Relaxed structures: CaYAgIn

One point defect at a time was put into CaYAgIn: Y-on-Ca antisite; Ag-on-Ca antisite; Ag vacancy. The perfect cell has 32 atoms. Its lattice was held, and the atoms relaxed.

CaYAgIn (F-43m), relaxed in PBEsol:
{"group": "F-43m", "cell": {"a": 7.356}, "sites": [["Ag", "4d", 0.25, 0.25, 0.75], ["Ca", "4a", 0, 0, 0], ["In", "4c", 0.25, 0.25, 0.25], ["Y", "4b", 0, 0, 0.5]]}

CaYAgIn (F-43m), relaxed in r2SCAN+D3(BJ)-ATM:
{"group": "F-43m", "cell": {"a": 7.408}, "sites": [["Ag", "4d", 0.25, 0.25, 0.75], ["Ca", "4a", 0, 0, 0], ["In", "4c", 0.25, 0.25, 0.25], ["Y", "4b", 0, 0, 0.5]]}

A neutral Y-on-Ca antisite in CaYAgIn (F-43m), 32-atom cell, relaxed in r2SCAN:
{"group": "F-43m", "cell": {"a": 14.894}, "sites": [["Ag", "16e", 0.122, 0.122, 0.122], ["Ag", "16e", 0.1247, 0.1247, 0.6247], ["Ca", "4b", 0, 0, 0.5], ["Ca", "24g", 0.0001, 0.25, 0.25], ["In", "16e", 0.1241, 0.1241, 0.8759], ["In", "16e", 0.1251, 0.1251, 0.3749], ["Y", "4a", 0, 0, 0], ["Y", "4c", 0.25, 0.25, 0.25], ["Y", "4d", 0.25, 0.25, 0.75], ["Y", "24f", 0, 0, 0.2514]]}

A neutral Y-on-Ca antisite in CaYAgIn (F-43m), 32-atom cell, relaxed in PBEsol:
{"group": "F-43m", "cell": {"a": 14.712}, "sites": [["Ag", "16e", 0.1222, 0.1222, 0.1222], ["Ag", "16e", 0.1246, 0.1246, 0.6246], ["Ca", "4b", 0, 0, 0.5], ["Ca", "24g", 0, 0.25, 0.75], ["In", "16e", 0.1242, 0.1242, 0.8758], ["In", "16e", 0.1251, 0.1251, 0.3749], ["Y", "4a", 0, 0, 0], ["Y", "4c", 0.25, 0.25, 0.25], ["Y", "4d", 0.25, 0.25, 0.75], ["Y", "24f", 0, 0, 0.2513]]}

A neutral Y-on-Ca antisite in CaYAgIn (F-43m), 32-atom cell, relaxed in r2SCAN+D3(BJ)-ATM:
{"group": "F-43m", "cell": {"a": 14.817}, "sites": [["Ag", "16e", 0.1223, 0.1223, 0.1223], ["Ag", "16e", 0.1247, 0.1247, 0.6247], ["Ca", "4b", 0, 0, 0.5], ["Ca", "24g", 0, 0.25, 0.25], ["In", "16e", 0.1242, 0.1242, 0.8758], ["In", "16e", 0.1251, 0.1251, 0.3749], ["Y", "4a", 0, 0, 0], ["Y", "4c", 0.25, 0.25, 0.25], ["Y", "4d", 0.25, 0.25, 0.75], ["Y", "24f", 0, 0, 0.2514]]}

A neutral Ag-on-Ca antisite in CaYAgIn (F-43m), 32-atom cell, relaxed in r2SCAN:
{"group": "F-43m", "cell": {"a": 14.894}, "sites": [["Ag", "4a", 0, 0, 0], ["Ag", "16e", 0.1175, 0.1175, 0.1175], ["Ag", "16e", 0.1236, 0.1236, 0.6236], ["Ca", "4b", 0, 0, 0.5], ["Ca", "24g", 0.0005, 0.25, 0.25], ["In", "16e", 0.119, 0.119, 0.881], ["In", "16e", 0.1243, 0.1243, 0.3757], ["Y", "4c", 0.25, 0.25, 0.25], ["Y", "4d", 0.25, 0.25, 0.75], ["Y", "24f", 0, 0, 0.249]]}

A neutral Ag-on-Ca antisite in CaYAgIn (F-43m), 32-atom cell, relaxed in PBEsol:
{"group": "F-43m", "cell": {"a": 14.712}, "sites": [["Ag", "4a", 0, 0, 0], ["Ag", "16e", 0.1186, 0.1186, 0.1186], ["Ag", "16e", 0.1233, 0.1233, 0.6233], ["Ca", "4b", 0, 0, 0.5], ["Ca", "24g", 0.0002, 0.25, 0.75], ["In", "16e", 0.1183, 0.1183, 0.8817], ["In", "16e", 0.1244, 0.1244, 0.3756], ["Y", "4c", 0.25, 0.25, 0.25], ["Y", "4d", 0.25, 0.25, 0.75], ["Y", "24f", 0, 0, 0.2488]]}

A neutral Ag-on-Ca antisite in CaYAgIn (F-43m), 32-atom cell, relaxed in r2SCAN+D3(BJ)-ATM:
{"group": "F-43m", "cell": {"a": 14.817}, "sites": [["Ag", "4a", 0, 0, 0], ["Ag", "16e", 0.1179, 0.1179, 0.1179], ["Ag", "16e", 0.1235, 0.1235, 0.6235], ["Ca", "4b", 0, 0, 0.5], ["Ca", "24g", 0.0004, 0.25, 0.25], ["In", "16e", 0.119, 0.119, 0.881], ["In", "16e", 0.1243, 0.1243, 0.3757], ["Y", "4c", 0.25, 0.25, 0.25], ["Y", "4d", 0.25, 0.25, 0.75], ["Y", "24f", 0, 0, 0.2489]]}

A neutral Ag vacancy in CaYAgIn (F-43m), 32-atom cell, relaxed in r2SCAN:
{"group": "F-43m", "cell": {"a": 14.894}, "sites": [["Ag", "4c", 0.25, 0.25, 0.25], ["Ag", "24f", 0, 0, 0.2508], ["Ca", "16e", 0.1256, 0.1256, 0.1256], ["Ca", "16e", 0.1264, 0.1264, 0.6264], ["In", "4a", 0, 0, 0], ["In", "4b", 0, 0, 0.5], ["In", "24g", 0.0013, 0.25, 0.75], ["Y", "16e", 0.1238, 0.1238, 0.8762], ["Y", "16e", 0.1253, 0.1253, 0.3747]]}

A neutral Ag vacancy in CaYAgIn (F-43m), 32-atom cell, relaxed in PBEsol:
{"group": "F-43m", "cell": {"a": 14.712}, "sites": [["Ag", "4c", 0.25, 0.25, 0.25], ["Ag", "24f", 0, 0, 0.2508], ["Ca", "16e", 0.1254, 0.1254, 0.1254], ["Ca", "16e", 0.1269, 0.1269, 0.6269], ["In", "4a", 0, 0, 0], ["In", "4b", 0, 0, 0.5], ["In", "24g", 0.0002, 0.25, 0.75], ["Y", "16e", 0.1239, 0.1239, 0.8761], ["Y", "16e", 0.125, 0.125, 0.375]]}

A neutral Ag vacancy in CaYAgIn (F-43m), 32-atom cell, relaxed in r2SCAN+D3(BJ)-ATM:
{"group": "F-43m", "cell": {"a": 14.817}, "sites": [["Ag", "4c", 0.25, 0.25, 0.25], ["Ag", "24f", 0, 0, 0.2508], ["Ca", "16e", 0.1256, 0.1256, 0.1256], ["Ca", "16e", 0.1265, 0.1265, 0.6265], ["In", "4a", 0, 0, 0], ["In", "4b", 0, 0, 0.5], ["In", "24g", 0.0011, 0.25, 0.75], ["Y", "16e", 0.124, 0.124, 0.876], ["Y", "16e", 0.1252, 0.1252, 0.3748]]}
